Relaxed structures: Rh3Pt4

Hydrostatic pressure was applied to Rh3Pt4. The atoms and the lattice relaxed at each pressure.

Rh3Pt4 (Immm), relaxed in r2SCAN (VASP):
{"group": "Immm", "cell": {"a": 2.749, "b": 3.878, "c": 19.258}, "sites": [["Pt", "4i", 0, 0, 0.2867], ["Pt", "4i", 0, 0, 0.429], ["Rh", "2a", 0, 0, 0], ["Rh", "4i", 0, 0, 0.1415]]}

Rh3Pt4 (Immm), relaxed in PBEsol (VASP):
{"group": "Immm", "cell": {"a": 2.73, "b": 3.851, "c": 19.118}, "sites": [["Pt", "4i", 0, 0, 0.2867], ["Pt", "4i", 0, 0, 0.429], ["Rh", "2a", 0, 0, 0], ["Rh", "4i", 0, 0, 0.1416]]}

Rh3Pt4 (Immm), at 2 GPa, relaxed in r2SCAN (VASP):
{"group": "Immm", "cell": {"a": 2.742, "b": 3.868, "c": 19.211}, "sites": [["Pt", "4i", 0, 0, 0.2867], ["Pt", "4i", 0, 0, 0.429], ["Rh", "2a", 0, 0, 0], ["Rh", "4i", 0, 0, 0.1415]]}

Rh3Pt4 (Immm), at 2 GPa, relaxed in PBEsol (VASP):
{"group": "Immm", "cell": {"a": 2.723, "b": 3.843, "c": 19.074}, "sites": [["Pt", "4i", 0, 0, 0.2867], ["Pt", "4i", 0, 0, 0.429], ["Rh", "2a", 0, 0, 0], ["Rh", "4i", 0, 0, 0.1416]]}

Rh3Pt4 (Immm), at 4 GPa, relaxed in r2SCAN (VASP):
{"group": "Immm", "cell": {"a": 2.736, "b": 3.86, "c": 19.167}, "sites": [["Pt", "4i", 0, 0, 0.2867], ["Pt", "4i", 0, 0, 0.429], ["Rh", "2a", 0, 0, 0], ["Rh", "4i", 0, 0, 0.1415]]}

Rh3Pt4 (Immm), at 4 GPa, relaxed in PBEsol (VASP):
{"group": "Immm", "cell": {"a": 2.718, "b": 3.835, "c": 19.033}, "sites": [["Pt", "4i", 0, 0, 0.2867], ["Pt", "4i", 0, 0, 0.429], ["Rh", "2a", 0, 0, 0], ["Rh", "4i", 0, 0, 0.1416]]}

Rh3Pt4 (Immm), at 8 GPa, relaxed in r2SCAN (VASP):
{"group": "Immm", "cell": {"a": 2.724, "b": 3.843, "c": 19.083}, "sites": [["Pt", "4i", 0, 0, 0.2867], ["Pt", "4i", 0, 0, 0.429], ["Rh", "2a", 0, 0, 0], ["Rh", "4i", 0, 0, 0.1416]]}

Rh3Pt4 (Immm), at 8 GPa, relaxed in PBEsol (VASP):
{"group": "Immm", "cell": {"a": 2.706, "b": 3.819, "c": 18.954}, "sites": [["Pt", "4i", 0, 0, 0.2866], ["Pt", "4i", 0, 0, 0.429], ["Rh", "2a", 0, 0, 0], ["Rh", "4i", 0, 0, 0.1416]]}
